Relaxed structures: BaMn2PAs

In BaMn2PAs, every P atom was replaced by N, Sb or Bi. Each began in the structure of BaMn2PAs, and the atoms and the lattice relaxed within its symmetry.

BaMn2PAs (I4mm), spin-polarized, relaxed in r2SCAN (doubtful):
{"group": "I4mm", "cell": {"a": 3.837, "c": 13.443}, "sites": [["As", "2a", 0, 0, 0.6494], ["Ba", "2a", 0, 0, 0.0008], ["Mn", "4b", 0, 0.5, 0.2601], ["P", "2a", 0, 0, 0.3569]]}

BaMn2PAs (I4mm), spin-polarized, relaxed in HSE06 (doubtful):
{"group": "I4mm", "cell": {"a": 4.257, "c": 13.339}, "sites": [["As", "2a", 0, 0, 0.64], ["Ba", "2a", 0, 0, 0.0049], ["Mn", "4b", 0, 0.5, 0.2586], ["P", "2a", 0, 0, 0.3652]]}

BaMn2NAs (I4mm), spin-polarized, relaxed in r2SCAN (doubtful):
{"group": "I4mm", "cell": {"a": 3.631, "c": 12.82}, "sites": [["As", "2a", 0, 0, 0.652], ["Ba", "2a", 0, 0, 0.9949], ["Mn", "4b", 0, 0.5, 0.2743], ["N", "2a", 0, 0, 0.3318]]}

BaMn2NAs (I4mm), spin-polarized, relaxed in HSE06 (doubtful):
{"group": "I4mm", "cell": {"a": 4.129, "c": 12.846}, "sites": [["As", "2a", 0, 0, 0.638], ["Ba", "2a", 0, 0, 0.0297], ["Mn", "4b", 0, 0.5, 0.2742], ["N", "2a", 0, 0, 0.3114]]}

BaMn2SbAs (I4mm), spin-polarized, not the ground state, relaxed in r2SCAN (doubtful):
{"group": "I4mm", "cell": {"a": 4.362, "c": 13.855}, "sites": [["As", "2a", 0, 0, 0.6448], ["Ba", "2a", 0, 0, 0.013], ["Mn", "4b", 0, 0.5, 0.2481], ["Sb", "2a", 0, 0, 0.3733]]}

BaMn2SbAs (I4mm), spin-polarized, not the ground state, relaxed in HSE06 (doubtful):
{"group": "I4mm", "cell": {"a": 4.421, "c": 13.995}, "sites": [["As", "2a", 0, 0, 0.6431], ["Ba", "2a", 0, 0, 0.0098], ["Mn", "4b", 0, 0.5, 0.2495], ["Sb", "2a", 0, 0, 0.3755]]}

BaMn2BiAs (I4mm), spin-polarized, not the ground state, relaxed in r2SCAN (doubtful):
{"group": "I4mm", "cell": {"a": 4.374, "c": 14.171}, "sites": [["As", "2a", 0, 0, 0.6439], ["Ba", "2a", 0, 0, 0.0188], ["Bi", "2a", 0, 0, 0.3756], ["Mn", "4b", 0, 0.5, 0.2445]]}
